Relaxed structures: Cd3ZnSe2Te2

One point defect at a time was put into Cd3ZnSe2Te2: Zn vacancy; Te-on-Zn antisite; Se vacancy (next to 2 Cd and 2 Zn). The perfect cell has 32 atoms. Its lattice was held, and the atoms relaxed.

Cd3ZnSe2Te2 (Amm2), relaxed in PBEsol:
{"group": "Amm2", "cell": {"a": 4.354, "b": 8.781, "c": 12.34}, "sites": [["Cd", "2b", 0.5, 0, 0.4914], ["Cd", "4d", 0, 0.2455, 0.7593], ["Se", "2a", 0, 0, 0.3727], ["Se", "2a", 0, 0, 0.8865], ["Te", "4e", 0.5, 0.2407, 0.1191], ["Zn", "2b", 0.5, 0, 0.9927]]}

A neutral Zn vacancy in Cd3ZnSe2Te2 (Amm2), 32-atom cell, relaxed in r2SCAN:
{"group": "Imm2", "cell": {"a": 8.863, "b": 17.567, "c": 12.45}, "sites": [["Cd", "2a", 0, 0, 0.5005], ["Cd", "2b", 0, 0.5, 0.5056], ["Cd", "4d", 0, 0.249, 0.5067], ["Cd", "8e", 0.2396, 0.3719, 0.2354], ["Cd", "8e", 0.2476, 0.1199, 0.2438], ["Se", "4d", 0, 0.12, 0.1167], ["Se", "4d", 0, 0.124, 0.6259], ["Se", "4d", 0, 0.3643, 0.1129], ["Se", "4d", 0, 0.375, 0.6258], ["Te", "4c", 0.2206, 0.5, 0.8902], ["Te", "4c", 0.2405, 0, 0.8758], ["Te", "8e", 0.237, 0.2505, 0.8817], ["Zn", "2a", 0, 0, 0.0042], ["Zn", "4d", 0, 0.2443, 0.0153]]}

A neutral Zn vacancy in Cd3ZnSe2Te2 (Amm2), 32-atom cell, relaxed in PBEsol:
{"group": "Imm2", "cell": {"a": 8.781, "b": 17.418, "c": 12.34}, "sites": [["Cd", "2a", 0, 0, 0.4982], ["Cd", "2b", 0, 0.5, 0.5052], ["Cd", "4d", 0, 0.2491, 0.5063], ["Cd", "8e", 0.2386, 0.372, 0.2346], ["Cd", "8e", 0.2484, 0.119, 0.2455], ["Se", "4d", 0, 0.1198, 0.1185], ["Se", "4d", 0, 0.1237, 0.6252], ["Se", "4d", 0, 0.3665, 0.1093], ["Se", "4d", 0, 0.375, 0.6259], ["Te", "4c", 0.2151, 0.5, 0.8933], ["Te", "4c", 0.2403, 0, 0.8752], ["Te", "8e", 0.2367, 0.2501, 0.8812], ["Zn", "2a", 0, 0, 0.0049], ["Zn", "4d", 0, 0.2439, 0.0159]]}

A neutral Te-on-Zn antisite in Cd3ZnSe2Te2 (Amm2), 32-atom cell, spin-polarized, relaxed in r2SCAN:
{"group": "Imm2", "cell": {"a": 8.863, "b": 17.567, "c": 12.45}, "sites": [["Cd", "2a", 0, 0, 0.4961], ["Cd", "2b", 0, 0.5, 0.5021], ["Cd", "4d", 0, 0.2498, 0.5046], ["Cd", "8e", 0.2444, 0.1288, 0.7419], ["Cd", "8e", 0.2482, 0.1237, 0.236], ["Se", "4d", 0, 0.1195, 0.1115], ["Se", "4d", 0, 0.1237, 0.6208], ["Se", "4d", 0, 0.3462, 0.1303], ["Se", "4d", 0, 0.3751, 0.621], ["Te", "2b", 0, 0.5, 0.0797], ["Te", "4c", 0.236, 0.5, 0.8765], ["Te", "4c", 0.24, 0, 0.8752], ["Te", "8e", 0.2382, 0.2528, 0.8804], ["Zn", "2a", 0, 0, 0.0022], ["Zn", "4d", 0, 0.2384, 0.0031]]}

A neutral Te-on-Zn antisite in Cd3ZnSe2Te2 (Amm2), 32-atom cell, spin-polarized, relaxed in PBEsol:
{"group": "Imm2", "cell": {"a": 8.781, "b": 17.418, "c": 12.34}, "sites": [["Cd", "2a", 0, 0, 0.4933], ["Cd", "2b", 0, 0.5, 0.5013], ["Cd", "4d", 0, 0.2502, 0.5043], ["Cd", "8e", 0.2438, 0.1285, 0.7412], ["Cd", "8e", 0.2485, 0.1229, 0.2368], ["Se", "4d", 0, 0.1193, 0.1126], ["Se", "4d", 0, 0.1234, 0.6192], ["Se", "4d", 0, 0.3456, 0.1309], ["Se", "4d", 0, 0.3754, 0.621], ["Te", "2b", 0, 0.5, 0.0832], ["Te", "4c", 0.2311, 0.5, 0.8788], ["Te", "4c", 0.2399, 0, 0.8746], ["Te", "8e", 0.2384, 0.2527, 0.8798], ["Zn", "2a", 0, 0, 0.0024], ["Zn", "4d", 0, 0.2378, 0.0028]]}

A neutral Se vacancy (next to 2 Cd and 2 Zn) in Cd3ZnSe2Te2 (Amm2), 32-atom cell, relaxed in r2SCAN:
{"group": "Imm2", "cell": {"a": 8.863, "b": 17.567, "c": 12.45}, "sites": [["Cd", "4c", 0.1621, 0.5, 0.2219], ["Cd", "4c", 0.244, 0.5, 0.7418], ["Cd", "4d", 0, 0.118, 0.532], ["Cd", "4d", 0, 0.3721, 0.503], ["Cd", "8e", 0.2467, 0.2509, 0.2457], ["Se", "2a", 0, 0, 0.1199], ["Se", "2a", 0, 0, 0.6557], ["Se", "2b", 0, 0.5, 0.6225], ["Se", "4d", 0, 0.237, 0.1163], ["Se", "4d", 0, 0.2521, 0.631], ["Te", "8e", 0.2422, 0.1189, 0.8749], ["Te", "8e", 0.2483, 0.3754, 0.8879], ["Zn", "4d", 0, 0.1158, 0.0009], ["Zn", "4d", 0, 0.3348, 0.9802]]}

A neutral Se vacancy (next to 2 Cd and 2 Zn) in Cd3ZnSe2Te2 (Amm2), 32-atom cell, relaxed in PBEsol:
{"group": "Imm2", "cell": {"a": 8.781, "b": 17.418, "c": 12.34}, "sites": [["Cd", "4c", 0.1628, 0, 0.2203], ["Cd", "4c", 0.2437, 0, 0.7419], ["Cd", "4d", 0, 0.1279, 0.5018], ["Cd", "4d", 0, 0.3822, 0.5329], ["Cd", "8e", 0.2469, 0.2495, 0.2463], ["Se", "2a", 0, 0, 0.6215], ["Se", "2b", 0, 0.5, 0.1201], ["Se", "2b", 0, 0.5, 0.6587], ["Se", "4d", 0, 0.2476, 0.6308], ["Se", "4d", 0, 0.2634, 0.117], ["Te", "8e", 0.242, 0.3818, 0.8735], ["Te", "8e", 0.2496, 0.1243, 0.8881], ["Zn", "4d", 0, 0.164, 0.9816], ["Zn", "4d", 0, 0.384, 0.0009]]}
